Sc6As3Sb2Bi (C2/m)

The starting structure is a calculated one from the Alexandria database (agm004618556).

r2SCAN: meta-GGA DFT (VASP), gave the structure
PBEsol: plane-wave DFT (VASP), relaxed for itself
SevenNet-0: machine-learned potential, relaxed for itself
BEEF-vdW: plane-wave DFT (VASP), at the r2SCAN geometry

Computing times, on virtual CPUs of a shared AMD EPYC server
Method | k-points | One run
r2SCAN (VASP) | 8×4×8 | 4.4 min on 16 CPUs
PBEsol (VASP) | 8×4×8 | 3.3 min on 8 CPUs
BEEF-vdW (VASP) | 8×4×8 | 5.9 min on 6 CPUs
SevenNet-0 | n/a | under 1 s on 1 CPU
One run is the wall time to compute the 12-atom cell from scratch, at fixed geometry with those k-points, plus any analysis of its bands, orbitals and charges, which differs between methods.

BEEF-vdW is a GGA with nonlocal correlation for dispersion forces, fitted with surface chemistry in mind. The density of states is a broadened average over interpolated bands, and can be 20% or more from the value at the Fermi level itself.

data_Sc6As3Sb2Bi
_symmetry_space_group_name_H-M 'C2/m'
_symmetry_Int_Tables_number 12
_cell_length_a 17.667
_cell_length_b 4.007
_cell_length_c 8.119
_cell_angle_alpha 90
_cell_angle_beta 104.39
_cell_angle_gamma 90
loop_
_atom_site_label
_atom_site_fract_x
_atom_site_fract_y
_atom_site_fract_z
Sc1 0.1628 0 0.5943
Sc2 0.1732 0 0.0727
Sc3 0.4951 0 0.2661
As1 0 0 0.5
As2 0.3336 0 0.1673
Sb1 0.6664 0 0.3328
Bi1 0 0 0

Method | Formation energy (eV/atom) | Volume per atom (Å³) | Bulk modulus (GPa) | Density of states within 0.4 eV of E_F (states/eV per atom)
r2SCAN | −1.303 | 23.20 | n/a | 0.17
PBEsol | −1.137 | 22.33 | n/a | 0.25
SevenNet-0 | −1.147 | 23.33 | 73 | n/a
BEEF-vdW | n/a | n/a | n/a | 0.22

It has no band gap in r2SCAN, and the states at the Fermi level are mainly Sc d.

At 0 K, SevenNet-0 finds no imaginary vibration in a supercell of 24 atoms.